Ag2CrI6O18 (R-3)

The starting structure is that of Ag2TiI6O18 (R-3), with Ti replaced by Cr.

Method
VASP relaxed the atoms and the lattice in PBE+U, with PBE PAW potentials (O, Cr_pv, Ag, I), a 520 eV cutoff, Gaussian smearing of 0.05 eV, U = 3.7 eV on Cr d and 3×3×3 k-points along the computed cell's own vectors. r2SCAN was run once at that geometry, with no U, from the same starting spins. Its potential for Cr has the 3p shell in the core. The spins are collinear and spin–orbit coupling is left out, so no moment has an orbital part. An atom's moment is the part within a sphere round it, so the atoms' moments needn't add up to the cell's. In a test, such moments on V to Ni lay typically 0.2 to 0.4 μB from measured ordered moments.

Computing times, on virtual CPUs of a shared server
Method | k-points | Work | Runs | Total CPU time
PBE+U (VASP) | 3×3×3 | 1 cell of 27 atoms, relaxed | 9 | 98 min
r2SCAN (VASP) | 3×3×3 | 1 cell of 27 atoms, fixed geometry | 1 | 27 min
A total includes any relaxation, mostly from another method's geometry, and further runs for band edges, spin states, other properties or references, whose cells and meshes can differ.

The PBE+U formation energy is against the pure elements, each relaxed by the same method but with no U on Cr. It includes the fitted corrections of Wang et al. (2021) that the Materials Project uses: −0.687 eV for each O and −1.999 eV for each Cr. In a test on known compounds, such values lay typically 0.05 eV per atom from measured enthalpies, and over 0.18 in one case of ten. It doesn't show whether the crystal is stable against other compounds.

Structure
The crystal is trigonal, R-3 (No. 148, hexagonal axes), with a = 10.956 Å, c = 11.999 Å. These and the sites are of the conventional cell, and the computed one has 27 atoms.

Element | Site | Position | Spin moment in PBE+U (μB) | Spin moment in r2SCAN (μB)
O | 18f | 0.0621, 0.1666, 0.0923 | −0.03 | −0.02
O | 18f | 0.4132, 0.1746, 0.0206 | 0.00 | −0.01
O | 18f | 0.0673, 0.5317, 0.1172 | 0.00 | 0.00
Cr | 3a | 0, 0, 0 | 2.16 | 2.11
Ag | 6c | 0, 0, 0.3286 | −0.02 | −0.03
I | 18f | 0.4144, 0.0116, 0.2309 | 0.01 | 0.01

Results
Net spin moment of the 27-atom cell: PBE+U gives 2.00 μB, r2SCAN gives 2.00 μB
Formation energy: PBE+U gives −0.870 eV/atom
Volume: PBE+U gives 15.40 Å³ per atom

In PBE+U the state given has parallel spins, and a gap at the computed k-points. Its spins started with sizes of 4 μB on Cr. The crystal was relaxed from a start with parallel spins. No other order was tried, so the true one is left open. The relaxation kept the symmetry of the atoms and their starting spins. Any distortions of under 0.02 Å were then averaged out.